Crystal record: Ta7Ir (I4/mmm)

Ta7Ir was built from V7Ir (I4/mmm) by replacing V by Cr, then replacing Cr by Ta.

Our DFT code relaxed the cell in r2SCAN, with our DFT code's soft PAW datasets, plane waves to 500 eV, Gaussian smearing of 0.1 eV. A copy was also relaxed with the hybrid HSE06 (our DFT code) and PBEsol (our DFT code).

Computing times, on virtual CPUs of a shared Intel Xeon server
Method | k-points | One run
r2SCAN (our DFT code) | 9×9×9 | 2 min on 1 CPU
PBEsol (our DFT code) | 9×9×9 | 60 s on 1 CPU
r2SCAN+rVV10 (our DFT code) | 9×9×9 | 82 s on 1 CPU
mBEEF (VASP) | 9×9×9 | not given
HSE06 (our DFT code) | 7×7×7 | 1.7 min on 8 CPUs
HSE03 (our DFT code) | 7×7×7 | 88 s on 8 CPUs
One run is the wall time to compute the 8-atom cell from scratch, at fixed geometry with those k-points, plus any analysis of its bands, orbitals and charges, which differs between methods.

HSE06 tends to make a metal's bands too wide and its moments too large, so a GGA is often nearer to measurement. The density of states is a broadened average over interpolated bands, and can be 20% or more from the value at the Fermi level itself.

Formation energy (eV/atom): r2SCAN gives −0.239, HSE06 gives −0.276, PBEsol gives −0.219
Volume per atom (Å³): r2SCAN gives 17.34, HSE06 gives 17.33, PBEsol gives 17.02
Bulk modulus (GPa): HSE06 gives 229, PBEsol gives 231
Density of states at E_F (states/eV per atom): r2SCAN gives 0.68, HSE06 gives 0.58, PBEsol gives 0.67
Shear modulus (GPa): HSE06 gives 89, PBEsol gives 91
Debye temperature from elasticity (K): HSE06 gives 291, PBEsol gives 293

It has no band gap in r2SCAN, and the states at the Fermi level are mainly Ta d. It has none in HSE06 or HSE03 either. The machine-learned potential SevenNet-0 disagrees on the shear modulus, giving 23 GPa.

At 0 K, r2SCAN finds no imaginary vibration at the zone centre.

The crystal is tetragonal (I4/mmm). Its primitive cell in JSON:
{"lattice_angstrom": [[0.0, -4.5981, 0.0], [-4.5981, 0.0, 0.0], [2.2991, -2.2991, -6.5605]], "species": ["Ta", "Ta", "Ta", "Ta", "Ta", "Ta", "Ta", "Ir"], "fractional": [[0.0, 0.0, 0.0], [0.2464, 0.7536, 0.5073], [0.7536, 0.2464, 0.4927], [0.623, 0.877, 0.7539], [0.377, 0.123, 0.2461], [0.123, 0.377, 0.7539], [0.877, 0.623, 0.2461], [0.5, 0.5, 0.0]]}